Computed properties of CuPtNiGa (F-43m)

This crystal was derived from MnPtNiGa (F-43m; itself made from Ni2MnGa by substitution) by replacing Mn by Cu.

VASP relaxed the cell in PBE, with PBE PAW potentials (Ni, Cu, Ga_d, Pt), a 500 eV cutoff, Gaussian smearing of 0.1 eV. A copy was also relaxed with the machine-learned potential MACE-MPA-0.

Computing times, on virtual CPUs of a shared server
Method | k-points | One run
PBE (VASP) | 11×11×11 | 35 s on 1 CPU
r2SCAN (VASP) | 11×11×11 | 5.1 min on 1 CPU
MACE-MPA-0 | n/a | under 1 s on 1 CPU
One run is the wall time to compute the 4-atom cell from scratch, at fixed geometry with those k-points, plus any analysis of its bands, orbitals and charges, which differs between methods.

A machine-learned potential finds that this structure, once disturbed, distorts and gains at least 43 meV per atom. The density of states is a broadened average over interpolated bands, and can be 20% or more from the value at the Fermi level itself. The properties listed below are for a state with no moment on Ni. The Fermi velocity is from interpolated bands, which at times puts it 10 to 20% too low.

The crystal is cubic (F-43m). Its primitive cell in POSCAR format:
CuPtNiGa
1.0
0 2.9805 2.9805
2.9805 0 2.9805
2.9805 2.9805 0
Cu Ni Ga Pt
1 1 1 1
Direct
0.5 0.5 0.5
0.75 0.75 0.75
0 0 0
0.25 0.25 0.25

Property | Method and value
Formation energy (eV/atom) | PBE gives −0.342, MACE-MPA-0 gives −0.356
Volume per atom (Å³) | PBE gives 13.24, MACE-MPA-0 gives 13.17
Density of states at E_F (states/eV per atom) | PBE gives 0.54
Mean Fermi velocity (10⁵ m/s) | PBE gives 5.3

It has no band gap in PBE, and the states at the Fermi level are mainly Ni d and Pt d.

At 0 K, MACE-MPA-0 finds it unstable against strain.